Relaxed structures: ZrN

Biaxial strain was applied to ZrN in the (001) plane. Positive strain is tensile. The atoms and the rest of the lattice relaxed, so that the only stress is the imposed one.

ZrN (Fm-3m), -1% biaxial strain in the (001) plane, relaxed in PBEsol (our DFT code):
{"group": "I4/mmm", "cell": {"a": 3.187, "c": 4.571}, "sites": [["N", "2a", 0, 0, 0], ["Zr", "2b", 0, 0, 0.5]]}

ZrN (Fm-3m), -1% biaxial strain in the (001) plane, relaxed in PBE (VASP):
{"group": "I4/mmm", "cell": {"a": 3.218, "c": 4.615}, "sites": [["N", "2a", 0, 0, 0], ["Zr", "2b", 0, 0, 0.5]]}

ZrN (Fm-3m), -1% biaxial strain in the (001) plane, relaxed in r2SCAN (our DFT code):
{"group": "I4/mmm", "cell": {"a": 3.21, "c": 4.606}, "sites": [["N", "2a", 0, 0, 0], ["Zr", "2b", 0, 0, 0.5]]}

ZrN (Fm-3m), -2% biaxial strain in the (001) plane, relaxed in PBEsol (our DFT code):
{"group": "I4/mmm", "cell": {"a": 3.155, "c": 4.588}, "sites": [["N", "2a", 0, 0, 0], ["Zr", "2b", 0, 0, 0.5]]}

ZrN (Fm-3m), -2% biaxial strain in the (001) plane, relaxed in PBE (VASP):
{"group": "I4/mmm", "cell": {"a": 3.185, "c": 4.635}, "sites": [["N", "2a", 0, 0, 0], ["Zr", "2b", 0, 0, 0.5]]}

ZrN (Fm-3m), -2% biaxial strain in the (001) plane, relaxed in r2SCAN (our DFT code):
{"group": "I4/mmm", "cell": {"a": 3.178, "c": 4.626}, "sites": [["N", "2a", 0, 0, 0], ["Zr", "2b", 0, 0, 0.5]]}

ZrN (Fm-3m), -3% biaxial strain in the (001) plane, relaxed in PBEsol (our DFT code):
{"group": "I4/mmm", "cell": {"a": 3.122, "c": 4.606}, "sites": [["N", "2a", 0, 0, 0], ["Zr", "2b", 0, 0, 0.5]]}

ZrN (Fm-3m), -3% biaxial strain in the (001) plane, relaxed in r2SCAN (our DFT code):
{"group": "I4/mmm", "cell": {"a": 3.145, "c": 4.647}, "sites": [["N", "2a", 0, 0, 0], ["Zr", "2b", 0, 0, 0.5]]}

ZrN (Fm-3m), -3% biaxial strain in the (001) plane, other dimensions held, relaxed in PBEsol (our DFT code):
{"group": "I4/mmm", "cell": {"a": 3.122, "c": 4.552}, "sites": [["N", "2a", 0, 0, 0], ["Zr", "2b", 0, 0, 0.5]]}

ZrN (Fm-3m), -3% biaxial strain in the (001) plane, other dimensions held, relaxed in PBE (VASP):
{"group": "I4/mmm", "cell": {"a": 3.153, "c": 4.596}, "sites": [["N", "2a", 0, 0, 0], ["Zr", "2b", 0, 0, 0.5]]}

ZrN (Fm-3m), -3% biaxial strain in the (001) plane, other dimensions held, relaxed in r2SCAN (our DFT code):
{"group": "I4/mmm", "cell": {"a": 3.145, "c": 4.586}, "sites": [["N", "2a", 0, 0, 0], ["Zr", "2b", 0, 0, 0.5]]}
